AlB4N2P3 (R3m)

This crystal was modelled from GaB4N2P3 (R3m; itself made from BP by substitution) by replacing Ga by Al.

How was it computed?
We optimised the atoms and lattice with plane-wave r2SCAN+rVV10 in VASP, keeping the symmetry.

Computing times, on virtual CPUs of a shared Intel Xeon server
Method | k-points | One run
r2SCAN+rVV10 (VASP) | 13×13×13 | 2.9 min on 12 CPUs
HSE06 (VASP) | 12×12×12 | 3.6 h on 16 CPUs
One run is the wall time to compute the 10-atom cell from scratch, at fixed geometry with those k-points, plus any analysis of its bands, orbitals and charges, which differs between methods. HSE06 (VASP) takes its exact exchange from every second k-point along each axis.

A machine-learned potential finds that this structure, once disturbed, distorts and gains at least 55 meV per atom. The formation energy's elemental references include orthorhombic P. The density of states is a broadened average over interpolated bands, and can be 20% or more from the value at the Fermi level itself.

What does the calculation predict?
Property | r2SCAN+rVV10
Formation energy (eV/atom) | −0.276
Volume per atom (Å³) | 10.63
Density of states at E_F (states/eV per atom) | 0.12

It has no band gap in r2SCAN+rVV10. It has none in HSE06 either.

Where are the atoms?
The crystal is trigonal (R3m). Its primitive cell in extended XYZ format, in Å:
10
Lattice="1.4344 2.4844 0 -1.4344 2.4844 0 0 -1.6563 14.915" pbc="T T T"
B 0 0 0.141
B 0 1.656 12.325
B 0 0 9.616
B 0 1.656 2.192
N 0 3.313 2.674
N 0 1.656 0.63
P 0 3.313 13.089
P 0 1.656 10.4
P 0 0 7.702
Al 0 3.313 4.62